Nb2TaMo2W4 (C2/m)

Nb2TaMo2W4 was built from Ti2TaW6 (C2/m) by replacing Ti by Nb, then replacing 33.3% of the W by Mo in an ordered pattern.

The DFT code relaxed the cell in r2SCAN, with the DFT code's soft PAW datasets, plane waves to 500 eV, Gaussian smearing of 0.1 eV. That geometry also served for the hybrid HSE06 and the hybrid HISS. A copy was also relaxed with the machine-learned potential PET-OMat-S.

Computing times, on virtual CPUs of a shared AMD EPYC server
Method | k-points | One run
r2SCAN | 8×8×6 | 1.7 min on 1 CPU
r2SCAN+D3(BJ) | 8×8×6 | 73 s on 1 CPU
HSE06 | 8×8×6 | 80 s on 8 CPUs
HISS | 8×8×6 | 93 s on 8 CPUs
PET-OMat-S | n/a | under 1 s on 1 CPU
One run is the wall time to compute the 9-atom cell from scratch, at fixed geometry with those k-points, plus any analysis of its bands, orbitals and charges, which differs between methods.

HSE06 tends to make a metal's bands too wide and its moments too large, so a GGA is often nearer to measurement. HISS tends to make a metal's bands too wide and its moments too large, so a GGA is often nearer to measurement. HISS is a doubly range-separated hybrid on PBE, with exact exchange only at middle range. The density of states is a broadened average over interpolated bands, and can be 20% or more from the value at the Fermi level itself.

The crystal is monoclinic, C2/m (No. 12), with a = 13.177 Å, b = 4.527 Å, c = 5.316 Å, β = 111.2°. Its sites are Nb 4i (0.1135, 0, 0.561); Ta 2a (0, 0, 0); W 4i (0.2236, 0, 0.116), 4i (0.4441, 0, 0.223); Mo 4i (0.6663, 0, 0.329).

Formation energy (eV/atom): r2SCAN gives −0.080, PET-OMat-S gives −0.069
Volume per atom (Å³): r2SCAN gives 16.42, PET-OMat-S gives 16.68
Bulk modulus (GPa): PET-OMat-S gives 246
Density of states within 0.4 eV of E_F (states/eV per atom): r2SCAN gives 0.46, HSE06 gives 0.39, HISS gives 0.40

It has no band gap in r2SCAN. It has none in HSE06 or HISS either.

At 0 K, PET-OMat-S finds no imaginary vibration in a supercell of 72 atoms.